PbSi2Ge2 (Cm)

This crystal was derived from SnSi4 (C2/m; itself made from Si by substitution) by replacing 50% of the Si by Ge in an ordered pattern, then replacing Sn by Pb.

How was it computed?
We optimised the atoms and lattice with plane-wave r2SCAN in our DFT code, keeping the symmetry. For comparison we relaxed it with PBEsol (our DFT code), the machine-learned potential PET-MAD-S 1.6 and SOGGA (VASP).

Computing times, on virtual CPUs of a shared AMD EPYC server
Method | k-points | One run
r2SCAN (our DFT code) | 9×9×9 | 3 min on 2 CPUs
r2SCAN (VASP) | 9×9×9 | not given
PBEsol (our DFT code) | 9×9×9 | 2.2 min on 2 CPUs
SOGGA (VASP) | 9×9×9 | not given
r2SCAN+rVV10 (our DFT code) | 9×9×9 | 1.8 min on 2 CPUs
SCAN (VASP) | 9×9×9 | not given
HSE06 (our DFT code) | 9×9×9 | 2.1 min on 16 CPUs
HSE12s (our DFT code) | 9×9×9 | 1.8 min on 16 CPUs
PET-MAD-S 1.6 | n/a | under 1 s on 1 CPU
One run is the wall time to compute the 10-atom cell from scratch, at fixed geometry with those k-points, plus any analysis of its bands, orbitals and charges, which differs between methods.

SOGGA is a GGA for solids, which keeps the gradient expansion to second order. The density of states is a broadened average over interpolated bands, and can be 20% or more from the value at the Fermi level itself.

Where are the atoms?
The crystal is monoclinic (Cm). Its primitive cell in extended XYZ format, in Å:
10
Lattice="0 -4.0932 0 -6.8259 2.0466 -0.0325 -1.9035 2.0466 -8.8225" pbc="T T T"
Ge -2.587 2.047 -7.822
Ge -3.767 -2.047 -0.553
Ge -6.59 0 -2.305
Ge -3.191 0 -4.439
Si -2.094 0 -6.561
Si -4.976 2.047 -8.238
Si -6.135 -2.047 -1.041
Si -5.565 0 -4.472
Pb -2.411 -2.047 -2.91
Pb -6.329 2.047 -5.934

What does the calculation predict?
Property | Method and value
Formation energy (eV/atom) | r2SCAN gives 0.179, PBEsol gives 0.196, PET-MAD-S 1.6 gives 0.178, SOGGA gives 0.204
Volume per atom (Å³) | r2SCAN gives 24.63, PBEsol gives 24.51, PET-MAD-S 1.6 gives 24.87, SOGGA gives 24.18
Bulk modulus (GPa) | PET-MAD-S 1.6 gives 63
Density of states at E_F (states/eV per atom) | r2SCAN gives 0.04, PBEsol gives 0.10, SOGGA gives 0.11

It has no band gap in r2SCAN.

What is known of its stability?
At 0 K, PET-MAD-S 1.6 finds no imaginary vibration in a supercell of 80 atoms. In r2SCAN it is unstable against its elements.